Crystal record: SbB3N4 (P-6m2)

This crystal was modelled from AlB3N4 (P-6m2; itself made from BN by substitution) by replacing Al by Sb.

How was it computed?
The geometry is from rev-vdW-DF2 (VASP, 520 eV cutoff) under symmetry constraints.

Computing times, on virtual CPUs of a shared server
Method | k-points | One run
rev-vdW-DF2 (VASP) | 17×17×3 | 1.8 min on 1 CPU
r2SCAN (VASP) | 17×17×3 | 5.1 min on 1 CPU
One run is the wall time to compute the 8-atom cell from scratch, at fixed geometry with those k-points, plus any analysis of its bands, orbitals and charges, which differs between methods.

The cell's proportions changed by 30% as it relaxed. A machine-learned potential finds that this structure, once disturbed, distorts and gains at least 1569 meV per atom. The density of states is a broadened average over interpolated bands, and can be 20% or more from the value at the Fermi level itself.

Where are the atoms?
data_SbB3N4
_symmetry_space_group_name_H-M 'P-6m2'
_symmetry_Int_Tables_number 187
_cell_length_a 3.007
_cell_length_b 3.007
_cell_length_c 11.562
_cell_angle_alpha 90
_cell_angle_beta 90
_cell_angle_gamma 120
loop_
_atom_site_label
_atom_site_fract_x
_atom_site_fract_y
_atom_site_fract_z
B1 0 0 0.2206
B2 0 0 0.5
N1 0.6667 0.3333 0.2285
N2 0.3333 0.6667 0
N3 0.3333 0.6667 0.5
Sb1 0 0 0

What does the calculation predict?
Formation energy (eV/atom): rev-vdW-DF2 gives 1.066
Volume per atom (Å³): rev-vdW-DF2 gives 11.32
Density of states at E_F (states/eV per atom): rev-vdW-DF2 gives 0.30

It has no band gap in rev-vdW-DF2. The tight-binding model GFN1-xTB has no result, as it relaxes the crystal to another structure.

What is known of its stability?
In rev-vdW-DF2 it is unstable against its elements.